Relaxed structures: Sr2MnO4

Biaxial strain was applied to Sr2MnO4 in the (001) plane. Positive strain is tensile. The atoms and the rest of the lattice relaxed, so that the only stress is the imposed one.

Sr2MnO4 (I4/mmm), spin-polarized, relaxed in PBE (VASP):
{"group": "I4/mmm", "cell": {"a": 3.812, "c": 12.62}, "sites": [["Mn", "2a", 0, 0, 0], ["O", "4c", 0, 0.5, 0], ["O", "4e", 0, 0, 0.1558], ["Sr", "4e", 0, 0, 0.3558]]}

Sr2MnO4 (I4/mmm), -0.8% biaxial strain in the (001) plane, spin-polarized, relaxed in PBE (VASP):
{"group": "I4/mmm", "cell": {"a": 3.782, "c": 12.689}, "sites": [["Mn", "2a", 0, 0, 0], ["O", "4c", 0, 0.5, 0], ["O", "4e", 0, 0, 0.1558], ["Sr", "4e", 0, 0, 0.3554]]}

Sr2MnO4 (I4/mmm), +0.8% biaxial strain in the (001) plane, spin-polarized, relaxed in PBE (VASP):
{"group": "I4/mmm", "cell": {"a": 3.843, "c": 12.552}, "sites": [["Mn", "2a", 0, 0, 0], ["O", "4c", 0, 0.5, 0], ["O", "4e", 0, 0, 0.1558], ["Sr", "4e", 0, 0, 0.3561]]}

Sr2MnO4 (I4/mmm), +1.6% biaxial strain in the (001) plane, spin-polarized, relaxed in PBE (VASP):
{"group": "I4/mmm", "cell": {"a": 3.874, "c": 12.488}, "sites": [["Mn", "2a", 0, 0, 0], ["O", "4c", 0, 0.5, 0], ["O", "4e", 0, 0, 0.1558], ["Sr", "4e", 0, 0, 0.3565]]}

Sr2MnO4 (I4/mmm), +1.6% biaxial strain in the (001) plane, other dimensions held, spin-polarized, relaxed in PBE (VASP):
{"group": "I4/mmm", "cell": {"a": 3.874, "c": 12.619}, "sites": [["Mn", "2a", 0, 0, 0], ["O", "4c", 0, 0.5, 0], ["O", "4e", 0, 0, 0.1551], ["Sr", "4e", 0, 0, 0.3567]]}
